Computed properties of NbWAlN3 (P3m1)

NbWAlN3 was built from NbWMoN3 (P3m1; itself made from MoN by substitution) by replacing Mo by Al.

Method
The DFT code relaxed the cell in PBEsol, with the DFT code's soft PAW datasets, plane waves to 420 eV, Gaussian smearing of 0.1 eV. A copy was also relaxed with the machine-learned potential MACE-MPA-0.

Computing times, on virtual CPUs of a shared Intel Xeon (Granite Rapids) server
Method | k-points | One run
PBEsol | 13×13×2 | 74 s on 1 CPU
r2SCAN | 13×13×2 | 42 s on 1 CPU
MACE-MPA-0 | n/a | under 1 s on 1 CPU
One run is the wall time to compute the 12-atom cell from scratch, at fixed geometry with those k-points, plus any analysis of its bands, orbitals and charges, which differs between methods.

A machine-learned potential finds that this structure, once disturbed, distorts and gains at least 5 meV per atom. The density of states is a broadened average over interpolated bands, and can be 20% or more from the value at the Fermi level itself.

Structure
The crystal is trigonal (P3m1). Its primitive cell in POSCAR format:
NbWAlN3
1.0
2.8583 0 0
-1.4291 2.4754 0
0 0 16.3907
N Nb Al W
6 2 2 2
Direct
0.6667 0.3333 0.0871
0.3333 0.6667 0.2628
0.6667 0.3333 0.4058
0.3333 0.6667 0.5918
0.6667 0.3333 0.7349
0.3333 0.6667 0.9173
0 0 0.4998
0 0 0.8246
0 0 0.3382
0 0 0.6619
0 0 0.0007
0 0 0.1751

Stability
At 0 K, MACE-MPA-0 finds it unstable, with imaginary vibration in a supercell of 48 atoms (down to 55i cm⁻¹).

Properties
Method | Formation energy (eV/atom) | Volume per atom (Å³) | Bulk modulus (GPa) | Density of states within 0.4 eV of E_F (states/eV per atom)
PBEsol | −0.897 | 9.66 | n/a | 0.29
MACE-MPA-0 | −0.698 | 9.87 | 315 | n/a

It has no band gap in PBEsol, and the states at the Fermi level are mainly Nb d and W d.